Cs2PbBrCl2I (Imm2)

Cs2PbBrCl2I was derived from Cs2PbBr3I (I4mm) by replacing 66.7% of the Br by Cl in an ordered pattern.

How was it computed?
Structure relaxed by r2SCAN in our DFT code. Also run on that structure: the hybrid HSE06 (VASP). Relaxed separately: PBEsol (our DFT code).

Computing times, on virtual CPUs of a shared AMD EPYC server
Method | k-points | One run
r2SCAN (our DFT code) | 5×5×5 | 92 s on 1 CPU
PBEsol (our DFT code) | 5×5×5 | 50 s on 1 CPU
r2SCAN+rVV10 (VASP) | 5×5×5 | not given
HSE06 (VASP) | 3×3×3 | not given
One run is the wall time to compute the 7-atom cell from scratch, at fixed geometry with those k-points, plus any analysis of its bands, orbitals and charges, which differs between methods.

A machine-learned potential finds that this structure, once disturbed, distorts and gains at least 6 meV per atom. Spin-orbit coupling is left out of the properties listed below, though the crystal holds I and Pb. The formation energy's elemental references include the Br2 molecule and the I2 molecule.

Where are the atoms?
The crystal is orthorhombic (Imm2). Its primitive cell in extended XYZ format, in Å:
7
Lattice="0 -5.9087 0 -5.6813 0 0 2.8407 -2.9543 -9.2442" pbc="T T T"
Cl -2.841 -2.954 -0.524
Cl -2.841 -5.909 -6.954
Br 0 -2.954 -6.779
I 0 -5.909 -3.675
Cs -2.841 -2.954 -9.191
Cs -2.841 -2.954 -4.078
Pb 0 -5.909 -6.978

What is known of its stability?
At 0 K, r2SCAN finds a vibration that is very soft or unstable.

What does the calculation predict?
Band gap (eV): r2SCAN gives 2.71, HSE06 gives 3.02, PBEsol gives 2.15
Formation energy (eV/atom): r2SCAN gives −1.769, PBEsol gives −1.569
Volume per atom (Å³): r2SCAN gives 44.33, PBEsol gives 42.55
Harmonic-mean electron mass (m_e): r2SCAN gives 0.285, PBEsol gives 0.261
Harmonic-mean hole mass (m_e): r2SCAN gives 0.39, PBEsol gives 0.33

In r2SCAN the gap is direct; the valence edge is mainly Cl p, Pb s and Br p; the conduction edge is mainly Pb p.